Relaxed structures: Co7PtPd6

Hydrostatic pressure was applied to Co7PtPd6. The atoms and the lattice relaxed at each pressure.

Co7PtPd6 (P4/mmm), at 4 GPa, spin-polarized, relaxed in PBEsol (VASP):
{"group": "P4/mmm", "cell": {"a": 2.619, "c": 25.5}, "sites": [["Co", "1a", 0, 0, 0], ["Co", "2g", 0, 0, 0.1427], ["Co", "2g", 0, 0, 0.2854], ["Co", "2g", 0, 0, 0.4282], ["Pd", "2h", 0.5, 0.5, 0.0713], ["Pd", "2h", 0.5, 0.5, 0.214], ["Pd", "2h", 0.5, 0.5, 0.3565], ["Pt", "1d", 0.5, 0.5, 0.5]]}

Co7PtPd6 (P4/mmm), at 8 GPa, spin-polarized, relaxed in PBEsol (VASP):
{"group": "P4/mmm", "cell": {"a": 2.605, "c": 25.351}, "sites": [["Co", "1a", 0, 0, 0], ["Co", "2g", 0, 0, 0.1426], ["Co", "2g", 0, 0, 0.2853], ["Co", "2g", 0, 0, 0.4281], ["Pd", "2h", 0.5, 0.5, 0.0713], ["Pd", "2h", 0.5, 0.5, 0.2139], ["Pd", "2h", 0.5, 0.5, 0.3564], ["Pt", "1d", 0.5, 0.5, 0.5]]}

Co7PtPd6 (P4/mmm), at 12 GPa, spin-polarized, relaxed in PBEsol (VASP):
{"group": "P4/mmm", "cell": {"a": 2.592, "c": 25.215}, "sites": [["Co", "1a", 0, 0, 0], ["Co", "2g", 0, 0, 0.1426], ["Co", "2g", 0, 0, 0.2852], ["Co", "2g", 0, 0, 0.428], ["Pd", "2h", 0.5, 0.5, 0.0713], ["Pd", "2h", 0.5, 0.5, 0.2139], ["Pd", "2h", 0.5, 0.5, 0.3563], ["Pt", "1d", 0.5, 0.5, 0.5]]}

Co7PtPd6 (P4/mmm), at 16 GPa, spin-polarized, relaxed in PBEsol (VASP):
{"group": "P4/mmm", "cell": {"a": 2.58, "c": 25.088}, "sites": [["Co", "1a", 0, 0, 0], ["Co", "2g", 0, 0, 0.1426], ["Co", "2g", 0, 0, 0.2852], ["Co", "2g", 0, 0, 0.4279], ["Pd", "2h", 0.5, 0.5, 0.0713], ["Pd", "2h", 0.5, 0.5, 0.2138], ["Pd", "2h", 0.5, 0.5, 0.3563], ["Pt", "1d", 0.5, 0.5, 0.5]]}
